Crystal record: Cd3Sn2MgSe6 (P4mm)

This crystal was derived from Cd3Sn2ZnO6 (P4mm; itself made from SnO by substitution) by replacing Zn by Mg, then replacing O by Se.

Method
rVV10: plane-wave DFT (our DFT code), gave the structure
r2SCAN: meta-GGA DFT (VASP), at the rVV10 geometry

Computing times, on virtual CPUs of a shared Intel Xeon (Granite Rapids) server
Method | k-points | One run
rVV10 (our DFT code) | 7×7×3 | 3.3 min on 1 CPU
r2SCAN (VASP) | 7×7×3 | not given
One run is the wall time to compute the 12-atom cell from scratch, at fixed geometry with those k-points, plus any analysis of its bands, orbitals and charges, which differs between methods.

The cell's proportions changed by 24% as it relaxed. A machine-learned potential finds that this structure, once disturbed, distorts and gains at least 265 meV per atom. The density of states is a broadened average over interpolated bands, and can be 20% or more from the value at the Fermi level itself. The orbitals' densities at the program's own Fermi level add up to more than the rVV10 density of states. Two such values in three are over 10% too low, and some by half. The geometry comes from the rVV10 functional, which tends to make lattice constants too large, by up to about 3%. A review of the runs doubts the density of states, as the average over energy may be far from the value at the Fermi level itself, and can even change the other way.

Properties
Formation energy (eV/atom): rVV10 gives −0.318
Volume per atom (Å³): rVV10 gives 28.60
Density of states within 0.4 eV of E_F (states/eV per atom): rVV10 gives 0.22, r2SCAN gives 0.14

It has no band gap in rVV10, and the states at the Fermi level are mainly Se p.

Structure
The crystal is tetragonal (P4mm). Its primitive cell in extended XYZ format, in Å:
12
Lattice="5.298 0 0 0 5.298 0 0 0 12.2278" pbc="T T T"
Se 2.649 0 12.207
Se 0 2.649 12.207
Se 2.649 0 4.024
Se 0 2.649 4.024
Se 2.649 0 8.119
Se 0 2.649 8.119
Mg 2.649 2.649 7.619
Cd 0 0 0.798
Cd 0 0 8.883
Cd 2.649 2.649 11.537
Sn 2.649 2.649 2.776
Sn 0 0 5.281